Crystal record: Pt2Zn2Ge (P-3m1)

The starting structure is a calculated one from the Alexandria database (agm005938963).

Method
r2SCAN: meta-GGA DFT (our DFT code), gave the structure
PBEsol: plane-wave DFT (our DFT code), relaxed for itself

Computing times, on virtual CPUs of a shared AMD EPYC server
Method | k-points | One run
r2SCAN (our DFT code) | 11×11×7 | 41 s on 1 CPU
PBEsol (our DFT code) | 11×11×7 | 28 s on 1 CPU
r2SCAN+SOC (our DFT code) | 11×11×7 | 85 s on 1 CPU
MS1 (VASP) | 11×11×7 | not given
HSE06 (our DFT code) | 9×9×6 | 40 s on 4 CPUs
One run is the wall time to compute the 5-atom cell from scratch, at fixed geometry with those k-points, plus any analysis of its bands, orbitals and charges, which differs between methods.

The plasma energy is the unscreened one, from the bands' slopes on the Fermi surface, which was sampled on a fine grid of its own, and not on the k-mesh. It is not the plasmon's energy, which is shifted by transitions between bands. Among metals that have been measured, Drude fits to optical data mostly come within 10% of such values for simple and noble metals. They are up to about 40% lower for transition metals and their compounds, and lower still for strongly correlated ones. The mean over directions is a root mean square. Spin-orbit coupling can matter with Pt: in tests on metals with 5d elements, it lowered the plasma energy by 5% typically and 17% at most. The resistivity is only the part that phonons cause in a perfect, ordered crystal, by the Boltzmann equation with harmonic phonons and no thermal expansion. In tests, half of 74 compounds measured 1.1 to 2 times r2SCAN's value, or 1.2 to 2.1 times PBEsol's, in part from their defects. A quarter measured more, carbides often several times as much, and a few about a third less than was computed. Spin-orbit coupling is left out, and can matter with Pt: in tests with Ta, W, Re, Ir and Pt, leaving it out put the resistivity 4 to 36% low. The mean over directions is the inverse of the mean conductivity, and is near a polycrystal's value.

Properties
Method | Formation energy (eV/atom) | Volume per atom (Å³) | Resistivity from phonons at 300 K (mean over directions), in μΩ cm | Drude plasma energy (mean over directions), in eV
r2SCAN | −0.410 | 16.26 | 18.1 | 6.35
PBEsol | −0.380 | 16.07 | 17.3 | 6.20

It has no band gap in r2SCAN. It has none in HSE06 either. BLYP in the program VASP disagrees on the volume per atom, giving 18.26 Å³.

Stability
At 0 K, r2SCAN finds no imaginary vibration in a supercell of 160 atoms.

Structure
The crystal is trigonal (P-3m1). Its primitive cell in fractional coordinates:
a, b, c = 4.152, 4.152, 5.446 Å; α, β, γ = 90°, 90°, 120°
Zn 0.3333 0.6667 0.6204
Zn 0.6667 0.3333 0.3796
Ge 0 0 0
Pt 0.3333 0.6667 0.155
Pt 0.6667 0.3333 0.845